Relaxed structures: Cu2ZnSiTe4

In Cu2ZnSiTe4, one Cu atom in 10 was replaced by Ge or Se. All runs used one cell of 40 atoms, in which the atoms and the lattice relaxed.

Cu2ZnSiTe4 (I-42m), relaxed in r2SCANh (VASP):
{"group": "I-42m", "cell": {"a": 5.955, "c": 11.919}, "sites": [["Cu", "4d", 0, 0.5, 0.25], ["Si", "2b", 0, 0, 0.5], ["Te", "8i", 0.2409, 0.2409, 0.6288], ["Zn", "2a", 0, 0, 0]]}

Ge substituting for Cu in Cu2ZnSiTe4 (I-42m), 1 in 10, relaxed in r2SCAN (our DFT code):
{"group": "I-4", "cell": {"a": 13.485, "c": 12.026}, "sites": [["Cu", "2a", 0, 0, 0], ["Cu", "8g", 0.0981, 0.3017, 0.5045], ["Cu", "8g", 0.1009, 0.3008, 0.9997], ["Ge", "2b", 0, 0, 0.5], ["Si", "2d", 0, 0.5, 0.75], ["Si", "8g", 0.1026, 0.7966, 0.2432], ["Te", "8g", 0.0501, 0.6463, 0.623], ["Te", "8g", 0.0508, 0.6512, 0.1163], ["Te", "8g", 0.0512, 0.1657, 0.363], ["Te", "8g", 0.0552, 0.1487, 0.8827], ["Te", "8g", 0.2431, 0.7529, 0.3817], ["Zn", "2c", 0, 0.5, 0.25], ["Zn", "8g", 0.0989, 0.7943, 0.7591]]}

Ge substituting for Cu in Cu2ZnSiTe4 (I-42m), 1 in 10, relaxed in PBEsol (our DFT code):
{"group": "I-4", "cell": {"a": 13.392, "c": 11.898}, "sites": [["Cu", "2a", 0, 0, 0], ["Cu", "8g", 0.098, 0.3016, 0.5047], ["Cu", "8g", 0.1008, 0.3008, 0], ["Ge", "2b", 0, 0, 0.5], ["Si", "2d", 0, 0.5, 0.75], ["Si", "8g", 0.1027, 0.7966, 0.243], ["Te", "8g", 0.0506, 0.6469, 0.6216], ["Te", "8g", 0.0507, 0.6505, 0.115], ["Te", "8g", 0.0522, 0.1661, 0.3637], ["Te", "8g", 0.0544, 0.149, 0.8842], ["Te", "8g", 0.2438, 0.7526, 0.383], ["Zn", "2c", 0, 0.5, 0.25], ["Zn", "8g", 0.0989, 0.7943, 0.759]]}

Ge substituting for Cu in Cu2ZnSiTe4 (I-42m), 1 in 10, relaxed in HSE06 (VASP):
{"group": "I-4", "cell": {"a": 13.502, "c": 12.088}, "sites": [["Cu", "2a", 0, 0, 0], ["Cu", "8g", 0.0979, 0.3008, 0.5048], ["Cu", "8g", 0.1005, 0.3011, 0.0004], ["Ge", "2b", 0, 0, 0.5], ["Si", "2d", 0, 0.5, 0.75], ["Si", "8g", 0.1026, 0.7967, 0.243], ["Te", "8g", 0.0495, 0.1648, 0.3617], ["Te", "8g", 0.0497, 0.6448, 0.6243], ["Te", "8g", 0.0522, 0.6523, 0.1178], ["Te", "8g", 0.0568, 0.1484, 0.8816], ["Te", "8g", 0.2413, 0.7532, 0.3798], ["Zn", "2c", 0, 0.5, 0.25], ["Zn", "8g", 0.0987, 0.7939, 0.7593]]}
